Relaxed structures: Li2PbGeS4

One point defect at a time was put into Li2PbGeS4: Li vacancy; Pb vacancy. The perfect cell has 32 atoms. Its lattice was held, and the atoms relaxed.

A neutral Li vacancy in Li2PbGeS4 (I-42m), 32-atom cell, relaxed in r2SCAN (VASP):
{"group": "I-4", "cell": {"a": 9.217, "c": 15.726}, "sites": [["Ge", "8g", 0.2492, 0.7498, 0.624], ["Li", "2a", 0, 0, 0], ["Li", "2b", 0, 0, 0.5], ["Li", "2d", 0, 0.5, 0.75], ["Li", "4e", 0, 0, 0.2493], ["Li", "4f", 0, 0.5, 0.5054], ["Pb", "8g", 0.2322, 0.7344, 0.3665], ["S", "8g", 0.0496, 0.2511, 0.4541], ["S", "8g", 0.0513, 0.7507, 0.704], ["S", "8g", 0.0529, 0.2491, 0.9561], ["S", "8g", 0.0577, 0.7505, 0.208]]}

A neutral Li vacancy in Li2PbGeS4 (I-42m), 32-atom cell, relaxed in PBEsol (VASP):
{"group": "I-4", "cell": {"a": 9.19, "c": 15.334}, "sites": [["Ge", "8g", 0.2494, 0.7505, 0.1247], ["Li", "2a", 0, 0, 0], ["Li", "2b", 0, 0, 0.5], ["Li", "2d", 0, 0.5, 0.75], ["Li", "4e", 0, 0, 0.2469], ["Li", "4f", 0, 0.5, 0.5016], ["Pb", "8g", 0.2374, 0.7396, 0.3698], ["S", "8g", 0.0505, 0.2497, 0.9573], ["S", "8g", 0.0513, 0.25, 0.4577], ["S", "8g", 0.0513, 0.751, 0.7069], ["S", "8g", 0.0541, 0.7479, 0.2093]]}

A neutral Pb vacancy in Li2PbGeS4 (I-42m), 32-atom cell, spin-polarized, relaxed in r2SCAN (VASP):
{"group": "I-4m2", "cell": {"a": 9.217, "c": 15.726}, "sites": [["Ge", "4e", 0, 0, 0.2547], ["Ge", "4f", 0, 0.5, 0.5105], ["Li", "16j", 0.2428, 0.2489, 0.1202], ["Pb", "2b", 0, 0, 0.5], ["Pb", "2c", 0, 0.5, 0.25], ["Pb", "2d", 0, 0.5, 0.75], ["S", "8i", 0, 0.1966, 0.6645], ["S", "8i", 0, 0.2026, 0.178], ["S", "8i", 0, 0.3018, 0.9122], ["S", "8i", 0, 0.3063, 0.4253]]}

A neutral Pb vacancy in Li2PbGeS4 (I-42m), 32-atom cell, spin-polarized, relaxed in PBEsol (VASP):
{"group": "I-4m2", "cell": {"a": 9.19, "c": 15.334}, "sites": [["Ge", "4e", 0, 0, 0.2545], ["Ge", "4f", 0, 0.5, 0.5106], ["Li", "16j", 0.2429, 0.2491, 0.1208], ["Pb", "2b", 0, 0, 0.5], ["Pb", "2c", 0, 0.5, 0.25], ["Pb", "2d", 0, 0.5, 0.75], ["S", "8i", 0, 0.198, 0.6626], ["S", "8i", 0, 0.2039, 0.1764], ["S", "8i", 0, 0.3003, 0.9106], ["S", "8i", 0, 0.3056, 0.4231]]}
